MnNi7 (P-6m2)

MnNi7 was derived from PdNi7 (P-6m2) by replacing Pd by Mn.

How was it computed?
The DFT code relaxed the cell in PBEsol, with the DFT code's soft PAW datasets, plane waves to 420 eV, Gaussian smearing of 0.1 eV. A copy was also relaxed with the hybrid HSE06 and the machine-learned potential MACE-MPA-0.

Computing times, on virtual CPUs of a shared AMD EPYC server
Method | k-points | One run
PBEsol | 9×9×10 | 1.9 min on 1 CPU
r2SCAN | 9×9×10 | 2.1 min on 1 CPU
HISS | 7×7×8 | 94 s on 12 CPUs
HSE06 | 7×7×8 | 4.1 min on 12 CPUs
MACE-MPA-0 | n/a | under 1 s on 1 CPU
PBEsol+DMFT (w2dynamics) | 12×12×12 | not given
One run is the wall time to compute the 8-atom cell from scratch, at fixed geometry with those k-points, plus any analysis of its bands, orbitals and charges, which differs between methods. DMFT's k-points and times are for primitive cells, which can have fewer atoms, and one run covers its bands and all the iterations of its loop.

The formation energy's elemental references include antiferromagnetic fcc Mn. HSE06 tends to make a metal's bands too wide and its moments too large, so a GGA is often nearer to measurement. The density of states is a broadened average over interpolated bands, and can be 20% or more from the value at the Fermi level itself. Bulk MnNi7 was computed with parallel spins. At its relaxed geometry under PBEsol, the lower of two antiparallel starts ends about 35 meV per magnetic atom higher, and no other order was tried.

What does the calculation predict?
Property | PBEsol | HSE06 | MACE-MPA-0
Formation energy (eV/atom) | −0.015 | n/a | −0.040
Spin moment per atom (μB) | 0.94 | 1.18 | n/a
Volume per atom (Å³) | 10.62 | n/a | 11.12
Bulk modulus (GPa) | n/a | n/a | 188
Density of states at E_F (states/eV per atom) | 1.45 | 0.35 | n/a

It has no band gap in PBEsol, and the states at the Fermi level are mainly Ni d. It has none in HISS or HSE06 either. Dynamical mean-field theory (PBEsol+DMFT in w2dynamics; U = 6 eV and J = 0.76 eV on Mn d; U = 8.5 eV and J = 0.93 eV on Ni d) describes the paramagnet at 600 K. Such results depend on U and J. The paramagnet is a metal whose carriers scatter off the localised d electrons of Mn, so no mass enhancement is given. It has unscreened d moments of up to 3.5 μB.

What is known of its stability?
At 0 K, MACE-MPA-0 finds no imaginary vibration in a supercell of 64 atoms.

Where are the atoms?
The crystal is hexagonal (P-6m2). Its primitive cell in POSCAR format:
MnNi7
1.0
4.9373 0 0
-2.4687 4.2758 0
0 0 4.0251
Ni Mn
7 1
Direct
0 0 0
0.5028 0.4972 0
0.9944 0.4972 0
0.5028 0.0056 0
0.8341 0.1659 0.5
0.3317 0.1659 0.5
0.8341 0.6683 0.5
0.3333 0.6667 0.5